Relaxed structures: Cd5S2SeTe2

One point defect at a time was put into Cd5S2SeTe2: S vacancy (site 1 of 2); S vacancy (site 2 of 2). The perfect cell has 30 atoms. Its lattice was held, and the atoms relaxed.

Cd5S2SeTe2 (Cm), relaxed in PBEsol (VASP):
{"group": "Cm", "cell": {"a": 7.524, "b": 4.344, "c": 17.956, "beta": 98.03}, "sites": [["Cd", "2a", 0.0048, 0, 0.0143], ["Cd", "2a", 0.1065, 0.5, 0.8192], ["Cd", "2a", 0.1993, 0, 0.5983], ["Cd", "2a", 0.2917, 0.5, 0.3751], ["Cd", "2a", 0.3982, 0, 0.1946], ["S", "2a", 0.0522, 0, 0.1564], ["S", "2a", 0.4458, 0, 0.3374], ["Se", "2a", 0.1554, 0.5, 0.9662], ["Te", "2a", 0.2516, 0, 0.7546], ["Te", "2a", 0.3446, 0.5, 0.534]]}

A neutral S vacancy (site 1 of 2) in Cd5S2SeTe2 (Cm), 30-atom cell, relaxed in PBEsol (VASP):
29
Lattice="-6.5163 -3.7622 0 6.5163 -3.7622 0 2.1721 1.2541 17.7799" pbc="T T T"
Cd -6.36 -3.682 0.149
Cd 2.32 -3.667 0.149
Cd -1.885 -3.597 0.953
S 2.132 -3.886 2.704
S 6.389 -3.735 2.704
Cd -0.243 -4.85 3.222
Cd -2.15 -1.548 3.222
Cd 1.552 -1.612 3.57
S -0.151 -5.033 5.803
S -2.262 -1.377 5.803
S 2.064 -1.316 5.985
Cd 2.031 -6.273 6.578
Cd 4.271 -2.629 6.578
Cd -0.145 -2.592 6.736
Te 2.149 -6.269 9.42
Te 4.334 -2.529 9.42
Te 0.006 -2.505 9.537
Cd -2.199 -3.778 10.609
Cd 2.201 -3.791 10.667
Cd 6.506 -3.723 10.667
Te -2.093 -3.716 13.417
Te 2.319 -3.76 13.468
Te 6.592 -3.637 13.468
Cd 2.232 -1.219 14.552
Cd 0.092 -4.869 14.682
Cd -1.999 -1.248 14.682
Se 2.259 -1.204 17.185
Se 0.154 -4.766 17.328
Se -1.878 -1.246 17.328

A neutral S vacancy (site 2 of 2) in Cd5S2SeTe2 (Cm), 30-atom cell, relaxed in PBEsol (VASP):
29
Lattice="-6.5163 -3.7622 0 6.5163 -3.7622 0 2.1721 1.2541 17.7799" pbc="T T T"
Cd -6.451 -3.724 0.272
Cd 2.323 -3.742 0.354
Cd -2.079 -3.641 0.354
S 0.137 0.079 2.8
S 2.402 -3.72 2.903
S -2.021 -3.584 2.903
Cd 0.163 -4.939 3.436
Cd 2.321 -1.152 3.436
Cd -1.923 -1.11 4.054
S -0.151 -5 5.971
S 2.11 -1.393 5.971
Cd 4.356 -2.864 6.403
Cd -0.302 -2.32 6.403
Cd -5.027 -2.902 6.906
Te 4.286 -2.629 9.292
Te -0.134 -2.499 9.292
Te -4.441 -2.564 9.574
Cd -2.185 -3.894 10.51
Cd 2.052 -3.707 10.51
Cd -0.145 -0.084 10.678
Te -2.16 -3.77 13.328
Te 2.171 -3.748 13.328
Te 0.017 0.01 13.454
Cd -2.184 -1.261 14.527
Cd 0.01 -4.967 14.568
Cd 2.22 -1.27 14.568
Se 0.086 -4.915 17.203
Se -2.096 -1.21 17.169
Se 2.302 -1.23 17.203
